Hexagonal W4C2SiGe from first principles

This crystal was derived from Ta4C2SiGe (P-6m2) by replacing Ta by W.

Method
r2SCAN: meta-GGA DFT (our DFT code), gave the structure
HSE06: hybrid DFT (our DFT code), relaxed for itself
PBEsol: plane-wave DFT (our DFT code), relaxed for itself

Computing times, on virtual CPUs of a shared AMD EPYC server
Method | k-points | One run
r2SCAN (our DFT code) | 12×12×3 | 51 s on 1 CPU
r2SCAN (VASP) | 12×12×3 | not given
PBEsol (our DFT code) | 12×12×3 | 20 s on 1 CPU
rSCAN (VASP) | 12×12×3 | not given
TM (VASP) | 12×12×3 | not given
HSE06 (our DFT code) | 10×10×3 | 47 s on 4 CPUs
One run is the wall time to compute the 8-atom cell from scratch, at fixed geometry with those k-points, plus any analysis of its bands, orbitals and charges, which differs between methods.

The formation energy's elemental references include diamond-cubic C. HSE06 tends to make a metal's bands too wide and its moments too large, so a GGA is often nearer to measurement. The density of states is a broadened average over interpolated bands, and can be 20% or more from the value at the Fermi level itself.

Structure
{"space_group": "P-6m2 (No. 187)", "abc_angstrom": [3.154, 3.154, 12.146], "angles": [90, 90, 120], "sites": [["C", "2h", 0.3333, 0.6667, 0.253], ["Si", "1b", 0, 0, 0.5], ["Ge", "1e", 0.6667, 0.3333, 0], ["W", "2i", 0.6667, 0.3333, 0.3486], ["W", "2g", 0, 0, 0.164]]}

Properties
Property | Method and value
Formation energy (eV/atom) | r2SCAN gives 0.141, HSE06 gives 0.157, PBEsol gives 0.040
Volume per atom (Å³) | r2SCAN gives 13.08, HSE06 gives 12.97, PBEsol gives 12.91
Bulk modulus (GPa) | HSE06 gives 268, PBEsol gives 257
Density of states at E_F (states/eV per atom) | r2SCAN gives 0.46, HSE06 gives 0.40, PBEsol gives 0.49
Shear modulus (GPa) | HSE06 gives 91, PBEsol gives 82
Debye temperature from elasticity (K) | HSE06 gives 365, PBEsol gives 348

It has no band gap in r2SCAN, and the states at the Fermi level are mainly W d. It has none in HSE06 either.

Stability
At 0 K, PBEsol finds an imaginary vibration in a supercell of 400 atoms, which may only come from too few k-points, though HSE06 finds no imaginary vibration at the zone centre. In r2SCAN it is unstable against its elements.